Crystal record: Zn2PbSiSbP3 (P1)

Zn2PbSiSbP3 was modelled from Zn2SnSiP4 (I-4) by replacing 25% of the P by Sb in an ordered pattern, then replacing Sn by Pb.

Method
Structure relaxed by r2SCAN in our DFT code. Also run on that structure: the hybrid HSE06 (our DFT code). Relaxed separately: PBEsol (our DFT code).

Computing times, on virtual CPUs of a shared AMD EPYC server
Method | k-points | One run
r2SCAN (our DFT code) | 5×5×7 | 3 min on 1 CPU
PBEsol (our DFT code) | 5×5×7 | 2 min on 1 CPU
r2SCAN+rVV10 (our DFT code) | 5×5×7 | 87 s on 1 CPU
TASK (VASP) | 5×5×7 | not given
HSE06 (our DFT code) | 3×3×4 | 94 s on 1 CPU
SCAN0 (VASP) | 3×3×4 | not given
One run is the wall time to compute the 8-atom cell from scratch, at fixed geometry with those k-points, plus any analysis of its bands, orbitals and charges, which differs between methods.

Spin-orbit coupling is left out of the properties listed below, though the crystal holds Pb and Sb. The formation energy's elemental references include orthorhombic P.

Structure
data_Zn2PbSiSbP3
_symmetry_space_group_name_H-M 'P1'
_symmetry_Int_Tables_number 1
_cell_length_a 5.711
_cell_length_b 5.726
_cell_length_c 6.948
_cell_angle_alpha 65.83
_cell_angle_beta 66.06
_cell_angle_gamma 89.57
loop_
_atom_site_label
_atom_site_fract_x
_atom_site_fract_y
_atom_site_fract_z
Si1 0.7769 0.2712 0.4876
Sb1 0.3665 0.9167 0.7285
P1 0.6449 0.6202 0.2707
P2 0.9018 0.3573 0.7261
P3 0.0907 0.1107 0.2711
Zn1 0.9668 0.0084 0.0245
Zn2 0.2406 0.7326 0.4862
Pb1 0.5118 0.4829 0.0053

Stability
At 0 K, PBEsol finds no imaginary vibration at the zone centre.

Properties
Property | r2SCAN | HSE06 | PBEsol
Band gap (eV) | 0.17 | 0.51 | 0.00
Formation energy (eV/atom) | −0.142 | n/a | −0.052
Volume per atom (Å³) | 23.25 | n/a | 22.89
Bulk modulus (GPa) | n/a | n/a | 67
Shear modulus (GPa) | n/a | n/a | 34

SCAN0 typically makes a semiconductor's gap 0.7 eV too wide. The hybrid SCAN0 in the program VASP disagrees on the band gap, giving 1.18 eV.